Relaxed structures: InAl2P3

In InAl2P3, every Al atom was replaced by B or Ga. Each began in the structure of InAl2P3, and the atoms and the lattice relaxed within its symmetry.

InAl2P3 (I-4m2), relaxed in LDA (Quantum ESPRESSO):
{"group": "I-4m2", "cell": {"a": 3.93, "c": 16.675}, "sites": [["Al", "4e", 0, 0, 0.1705], ["In", "2b", 0, 0, 0.5], ["P", "2c", 0, 0.5, 0.25], ["P", "4f", 0, 0.5, 0.5924]]}

InGa2P3 (I-4m2), relaxed in LDA (Quantum ESPRESSO):
{"group": "I-4m2", "cell": {"a": 3.906, "c": 16.669}, "sites": [["Ga", "4e", 0, 0, 0.171], ["In", "2b", 0, 0, 0.5], ["P", "2c", 0, 0.5, 0.25], ["P", "4f", 0, 0.5, 0.5927]]}

InGa2P3 (I-4m2), held on the lattice of InAl2P3, relaxed in PBEsol (VASP):
{"group": "I-4m2", "cell": {"a": 3.963, "c": 16.791}, "sites": [["Ga", "4e", 0, 0, 0.171], ["In", "2b", 0, 0, 0.5], ["P", "2c", 0, 0.5, 0.25], ["P", "4f", 0, 0.5, 0.5927]]}
